Relaxed structures: Ge3Si3N8

One point defect at a time was put into Ge3Si3N8: Si-on-N antisite (next to 2 Ge and 1 Si); Si vacancy; N-on-Ge antisite. The perfect cell has 28 atoms. Its lattice was held, and the atoms relaxed.

A neutral Si-on-N antisite (next to 2 Ge and 1 Si) in Ge3Si3N8 (P-6), 28-atom cell, spin-polarized, relaxed in r2SCAN (VASP):
28
Lattice="0 0 -5.9814 3.9118 -6.7754 0 -3.9118 -6.7754 0" pbc="T T T"
Ge -0.224 -10.791 -4.469
N 0.036 -8.988 -4.461
Ge 1.761 -8.366 -4.482
Ge -1.462 -7.938 -4.504
N 1.447 -6.536 -4.497
N 1.135 -2.531 -4.457
N -2.336 -4.479 -4.428
N -1.042 -11.46 -2.991
N 2.73 -8.763 -2.991
N -1.607 -6.887 -2.991
Si 1.422 -5.634 -2.991
Si -1.594 -5.147 -2.991
N 0.035 -4.605 -2.991
Si 0.296 -2.898 -2.991
N -2.336 -4.479 -1.554
Ge -0.224 -10.791 -1.512
N 0.036 -8.988 -1.52
Ge 1.761 -8.366 -1.5
Ge -1.462 -7.938 -1.477
N 1.447 -6.536 -1.484
N 1.135 -2.531 -1.524
N -1.051 -11.393 0
N 2.656 -8.917 0
Si -2.811 -6.779 0
Si 1.44 -5.62 0
Si -1.595 -4.918 0
N 0.069 -4.57 0
Si 0.341 -2.864 0

A neutral Si-on-N antisite (next to 2 Ge and 1 Si) in Ge3Si3N8 (P-6), 28-atom cell, spin-polarized, relaxed in PBEsol (VASP):
28
Lattice="0 0 -5.9881 3.9167 -6.7839 0 -3.9167 -6.7839 0" pbc="T T T"
Ge -0.239 -10.799 -4.473
N 0.034 -8.996 -4.466
Ge 1.767 -8.396 -4.485
Ge -1.453 -7.923 -4.52
N 1.441 -6.562 -4.502
N 1.161 -2.531 -4.464
N -2.347 -4.468 -4.432
N -1.046 -11.485 -2.994
N 2.748 -8.771 -2.994
N -1.615 -6.889 -2.994
Si 1.417 -5.655 -2.994
Si -1.603 -5.145 -2.994
N 0.036 -4.611 -2.994
Si 0.315 -2.901 -2.994
N -2.347 -4.468 -1.556
Ge -0.239 -10.799 -1.515
N 0.034 -8.996 -1.522
Ge 1.767 -8.396 -1.503
Ge -1.453 -7.923 -1.468
N 1.441 -6.562 -1.486
N 1.161 -2.531 -1.525
N -1.045 -11.431 0
N 2.668 -8.935 0
Si -2.865 -6.776 0
Si 1.436 -5.642 0
Si -1.604 -4.919 0
N 0.073 -4.577 0
Si 0.36 -2.864 0

A neutral Si vacancy in Ge3Si3N8 (P-6), 28-atom cell, spin-polarized, relaxed in r2SCAN (VASP):
27
Lattice="0 0 -5.9814 3.9118 -6.7754 0 -3.9118 -6.7754 0" pbc="T T T"
Ge -0.21 -10.919 -4.471
N -0.061 -9.067 -4.486
Ge 1.639 -8.386 -4.481
Ge -1.488 -7.904 -4.494
N 1.355 -6.553 -4.475
N 0.966 -2.26 -4.479
N -2.388 -4.574 -4.358
N -1.16 -11.412 -2.991
N 2.574 -8.819 -2.991
N -1.488 -6.894 -2.991
Si 1.352 -5.617 -2.991
Si -1.586 -5.173 -2.991
N 0.025 -4.517 -2.991
Si 0.217 -2.794 -2.991
N -2.388 -4.574 -1.623
Ge -0.21 -10.919 -1.51
N -0.061 -9.067 -1.495
Ge 1.639 -8.386 -1.5
Ge -1.488 -7.904 -1.487
N 1.355 -6.553 -1.507
N 0.966 -2.26 -1.502
N -1.038 -11.535 0
N 2.571 -8.776 0
N -1.33 -6.867 0
Si 1.401 -5.682 0
N 0.25 -4.426 0
Si 0.201 -2.718 0

A neutral N-on-Ge antisite in Ge3Si3N8 (P-6), 28-atom cell, spin-polarized, relaxed in r2SCAN (VASP):
28
Lattice="0 0 -5.9814 3.9118 -6.7754 0 -3.9118 -6.7754 0" pbc="T T T"
N 2.567 -8.813 -5.975
Si -1.64 -5.235 -5.907
Si 0.224 -2.814 -5.92
N -1.346 -7.017 -5.721
Ge -0.42 -10.617 -4.486
N -0.111 -8.718 -4.486
Ge 1.721 -8.226 -4.486
N -1.026 -7.673 -4.486
N 1.445 -6.421 -4.486
N -2.532 -4.656 -4.486
N 0.999 -2.492 -4.486
N -1.346 -7.017 -3.251
Si -1.64 -5.235 -3.065
Si 0.224 -2.814 -3.052
N -1.146 -11.328 -2.976
N 2.567 -8.813 -2.997
Si 1.345 -5.544 -2.985
N -0.068 -4.553 -2.958
Ge -0.19 -10.937 -1.495
N 0.059 -9.11 -1.495
Ge 1.705 -8.299 -1.495
Ge -1.44 -8.086 -1.495
N 1.397 -6.478 -1.495
N -2.451 -5.055 -1.495
N 0.972 -2.337 -1.495
N -1.146 -11.328 -0.014
Si 1.345 -5.544 -0.005
N -0.068 -4.553 -0.033

A neutral N-on-Ge antisite in Ge3Si3N8 (P-6), 28-atom cell, spin-polarized, relaxed in PBEsol (VASP):
28
Lattice="0 0 -5.9881 3.9167 -6.7839 0 -3.9167 -6.7839 0" pbc="T T T"
N 2.59 -8.823 -5.978
Si -1.659 -5.23 -5.907
Si 0.244 -2.826 -5.928
N -1.331 -7.016 -5.711
Ge -0.477 -10.597 -4.491
N -0.121 -8.71 -4.491
Ge 1.723 -8.252 -4.491
N -1.015 -7.662 -4.491
N 1.447 -6.443 -4.491
N -2.561 -4.642 -4.491
N 1.051 -2.518 -4.491
N -1.331 -7.016 -3.272
Si -1.659 -5.23 -3.075
Si 0.244 -2.826 -3.055
N -1.162 -11.344 -2.976
N 2.59 -8.823 -3.004
Si 1.335 -5.565 -2.988
N -0.074 -4.561 -2.96
Ge -0.202 -10.952 -1.497
N 0.066 -9.124 -1.497
Ge 1.72 -8.323 -1.497
Ge -1.431 -8.082 -1.497
N 1.389 -6.504 -1.497
N -2.467 -5.063 -1.497
N 0.991 -2.345 -1.497
N -1.162 -11.344 -0.018
Si 1.335 -5.565 -0.006
N -0.074 -4.561 -0.034
